Crystal record: Pb3ZrSn2O9 (Amm2)

Pb3ZrSn2O9 was built from Pb3ZrTi2O9 (Pm; itself made from PbTiO3 by substitution) by replacing Ti by Sn.

PBEsol: plane-wave DFT (VASP), gave the structure
SevenNet-l3i5: machine-learned potential, relaxed for itself
SCAN: meta-GGA DFT (VASP), at the PBEsol geometry

Computing times, on virtual CPUs of a shared server
Method | k-points | One run
PBEsol (VASP) | 6×8×4 | 3.7 min on 8 CPUs
SCAN (VASP) | 6×8×4 | 5.6 min on 8 CPUs
SevenNet-l3i5 | n/a | 1.5 s on 1 CPU
One run is the wall time to compute the 15-atom cell from scratch, at fixed geometry with those k-points, plus any analysis of its bands, orbitals and charges, which differs between methods.

Spin-orbit coupling is left out of the properties listed below, though the crystal holds Pb.

Property | Method and value
Band gap (eV) | PBEsol gives 2.45, SCAN gives 3.07
Formation energy (eV/atom) | PBEsol gives −1.858, SevenNet-l3i5 gives −1.735
Volume per atom (Å³) | PBEsol gives 14.04, SevenNet-l3i5 gives 14.68
Harmonic-mean electron mass (m_e) | PBEsol gives 0.454, SCAN gives 0.467
Harmonic-mean hole mass (m_e) | PBEsol gives 0.99, SCAN gives 1.00

In PBEsol the gap is indirect; the valence edge is mainly O p and Pb s; the conduction edge is mainly Sn s and O p.

At 0 K, SevenNet-l3i5 finds it unstable, with imaginary vibration at the zone centre (down to 48i cm⁻¹).

The crystal is orthorhombic (Amm2). Its primitive cell in POSCAR format:
Pb3ZrSn2O9
1.0
5.8813 0 -0.2956
0 4.1081 0
-2.5038 0 8.8397
O Sn Zr Pb
9 2 1 3
Direct
0.1647 0 0.3603
0.3409 0.5 0.1732
0.4973 0.5 0.5319
0.8171 0 0.6651
0.978 0.5 0.4934
0.1803 0.5 0.8522
0.4963 0 0.0127
0.6845 0.5 0.8398
0.8574 0.5 0.1855
0.1964 0.5 0.3446
0.8645 0.5 0.6808
0.544 0.5 0.0127
0.0963 0 0.0127
0.7531 0 0.3563
0.4095 0 0.6691